Relaxed structures: Ta2NbRu3

Shear strain was applied to Ta2NbRu3 between [100] and [001]. The strain is the decrease of the right angle between them, in hundredths of a radian. Only the atoms relaxed in the strained cells.

Ta2NbRu3 (P4/mmm), +0.75% shear strain between [100] and [001], relaxed in PBEsol (VASP):
{"group": "P2/m", "cell": {"a": 3.04, "b": 3.04, "c": 10.118, "beta": 90.43}, "sites": [["Nb", "1e", 0.5, 0.5, 0], ["Ru", "1c", 0, 0, 0.5], ["Ru", "2m", 0.002, 0, 0.8169], ["Ta", "2n", 0.4989, 0.5, 0.334]]}

Ta2NbRu3 (P4/mmm), +1.5% shear strain between [100] and [001], relaxed in PBEsol (VASP):
{"group": "P2/m", "cell": {"a": 3.04, "b": 3.04, "c": 10.119, "beta": 90.86}, "sites": [["Nb", "1e", 0.5, 0.5, 0], ["Ru", "1c", 0, 0, 0.5], ["Ru", "2m", 0.004, 0, 0.8169], ["Ta", "2n", 0.4979, 0.5, 0.334]]}

Ta2NbRu3 (P4/mmm), +2.25% shear strain between [100] and [001], relaxed in PBEsol (VASP):
{"group": "P2/m", "cell": {"a": 3.04, "b": 3.04, "c": 10.119, "beta": 91.29}, "sites": [["Nb", "1e", 0.5, 0.5, 0], ["Ru", "1c", 0, 0, 0.5], ["Ru", "2m", 0.006, 0, 0.817], ["Ta", "2n", 0.4968, 0.5, 0.3341]]}
